Relaxed structures: Mg2YIn3

In Mg2YIn3, every Y atom was replaced by Sc, Dy or Er. Each began in the structure of Mg2YIn3, and the atoms and the lattice relaxed within its symmetry.

Mg2YIn3 (Cmmm), relaxed in SG4 (VASP):
{"group": "Cmmm", "cell": {"a": 4.519, "b": 13.797, "c": 4.428}, "sites": [["In", "2c", 0, 0.5, 0.5], ["In", "4j", 0, 0.1696, 0.5], ["Mg", "4i", 0, 0.3278, 0], ["Y", "2a", 0, 0, 0]]}

Mg2ScIn3 (Cmmm), relaxed in SG4 (VASP):
{"group": "Cmmm", "cell": {"a": 4.454, "b": 13.546, "c": 4.31}, "sites": [["In", "2c", 0, 0.5, 0.5], ["In", "4j", 0, 0.1663, 0.5], ["Mg", "4i", 0, 0.3317, 0], ["Sc", "2a", 0, 0, 0]]}

Mg2ScIn3 (Cmmm), relaxed in r2SCAN (VASP):
{"group": "Cmmm", "cell": {"a": 4.484, "b": 13.617, "c": 4.336}, "sites": [["In", "2c", 0, 0.5, 0.5], ["In", "4j", 0, 0.1666, 0.5], ["Mg", "4i", 0, 0.3309, 0], ["Sc", "2a", 0, 0, 0]]}

Mg2ScIn3 (Cmmm), held on the lattice of Mg2YIn3, relaxed in PBEsol (VASP):
{"group": "Cmmm", "cell": {"a": 4.523, "b": 13.814, "c": 4.412}, "sites": [["In", "2c", 0, 0.5, 0.5], ["In", "4j", 0, 0.1655, 0.5], ["Mg", "4i", 0, 0.3321, 0], ["Sc", "2a", 0, 0, 0]]}

Mg2ScIn3 (Cmmm), held on the lattice of Mg2YIn3, relaxed in r2SCAN (VASP):
{"group": "Cmmm", "cell": {"a": 4.56, "b": 13.889, "c": 4.456}, "sites": [["In", "2c", 0, 0.5, 0.5], ["In", "4j", 0, 0.1659, 0.5], ["Mg", "4i", 0, 0.331, 0], ["Sc", "2a", 0, 0, 0]]}
